Mo4Nb2N3 (C2/m)

This crystal was modelled from Ta4Nb2N3 (C2/m; itself made from Ta2N by substitution) by replacing Ta by Mo.

How was it computed?
PBE: plane-wave DFT (VASP), gave the structure
MACE-MPA-0: machine-learned potential, relaxed for itself
SCAN: meta-GGA DFT (VASP), at the PBE geometry

Computing times, on virtual CPUs of a shared server
Method | k-points | One run
PBE (VASP) | 8×8×7 | 2.5 min on 4 CPUs
SCAN (VASP) | 8×8×7 | 6.2 min on 8 CPUs
MACE-MPA-0 | n/a | under 1 s on 1 CPU
One run is the wall time to compute the 9-atom cell from scratch, at fixed geometry with those k-points, plus any analysis of its bands, orbitals and charges, which differs between methods.

The density of states is a broadened average over interpolated bands, and can be 20% or more from the value at the Fermi level itself.

Where are the atoms?
The crystal is monoclinic (C2/m). Its primitive cell in JSON:
{"lattice_angstrom": [[2.6115, -4.4863, 0.0201], [2.6115, 4.4863, 0.0201], [0.0377, 0.0, 4.8942]], "species": ["N", "N", "N", "Nb", "Nb", "Mo", "Mo", "Mo", "Mo"], "fractional": [[0.6669, 0.3331, 0.5], [0.3331, 0.6669, 0.5], [0.0, 0.0, 0.0], [0.6727, 0.6727, 0.7515], [0.3273, 0.3273, 0.2485], [0.9946, 0.3196, 0.745], [0.3196, 0.9946, 0.745], [0.0054, 0.6804, 0.255], [0.6804, 0.0054, 0.255]]}

What is known of its stability?
At 0 K, MACE-MPA-0 finds no imaginary vibration in a supercell of 72 atoms.

What does the calculation predict?
Property | Method and value
Formation energy (eV/atom) | PBE gives −0.524, MACE-MPA-0 gives −0.469
Volume per atom (Å³) | PBE gives 12.74, MACE-MPA-0 gives 12.72
Bulk modulus (GPa) | MACE-MPA-0 gives 270
Density of states at E_F (states/eV per atom) | PBE gives 0.63, SCAN gives 0.57

It has no band gap in PBE, and the states at the Fermi level are mainly Mo d and Nb d.